Orthorhombic Cd2GaNO2 from first principles

This crystal was built from Zn2GaNO2 (Cmc21) by replacing Zn by Cd.

How was it computed?
The geometry is from HSE06 (VASP, 520 eV cutoff) under symmetry constraints. Values from r2SCAN (VASP) and the machine-learned potential SevenNet-l3i5 follow a separate relaxation.

Computing times, on virtual CPUs of a shared Intel Xeon server
Method | k-points | One run
HSE06 (VASP) | 3×3×3 | 8.7 min on 16 CPUs
r2SCAN (VASP) | 6×6×5 | 3.6 min on 12 CPUs
rMS-RPBEl (VASP) | 6×6×5 | 7.9 min on 4 CPUs
M06 (VASP) | 3×3×3 | 9.3 min on 16 CPUs
SevenNet-l3i5 | n/a | 1.2 s on 1 CPU
One run is the wall time to compute the 12-atom cell from scratch, at fixed geometry with those k-points, plus any analysis of its bands, orbitals and charges, which differs between methods. Semilocal runs correct the energies, forces and stresses of HSE06 (VASP) for a coarse k-mesh, and a single run's time leaves them out.

The HSE06 k-mesh is coarse, which can put its gap about 0.05 eV off.

What does the calculation predict?
Property | Method and value
Band gap (eV) | HSE06 gives 1.45, r2SCAN gives 0.60
Formation energy (eV/atom) | HSE06 gives −0.898, r2SCAN gives −1.027, SevenNet-l3i5 gives −0.849
Volume per atom (Å³) | HSE06 gives 14.49, r2SCAN gives 14.52, SevenNet-l3i5 gives 14.99
Bulk modulus (GPa) | SevenNet-l3i5 gives 117
Harmonic-mean electron mass (m_e) | r2SCAN gives 0.110

In HSE06 the gap is nearly direct. M06 typically makes a semiconductor's gap 0.5 eV too wide. The hybrid M06 in the program VASP disagrees on the band gap, giving 1.91 eV.

What is known of its stability?
At 0 K, SevenNet-l3i5 finds no imaginary vibration at the zone centre.

Where are the atoms?
The crystal is orthorhombic (Cmc21). Its primitive cell in POSCAR format:
Cd2GaNO2
1.0
5.1747 -3.0297 0
5.1747 3.0297 0
0 0 5.5446
N O Cd Ga
2 4 4 2
Direct
0.6286 0.3714 0.1548
0.3714 0.6286 0.6548
0.9636 0.3316 0.5945
0.0364 0.6684 0.0945
0.6684 0.0364 0.5945
0.3316 0.9636 0.0945
0.9822 0.3337 0.0038
0.0178 0.6663 0.5038
0.6663 0.0178 0.0038
0.3337 0.9822 0.5038
0.649 0.351 0.4963
0.351 0.649 0.9963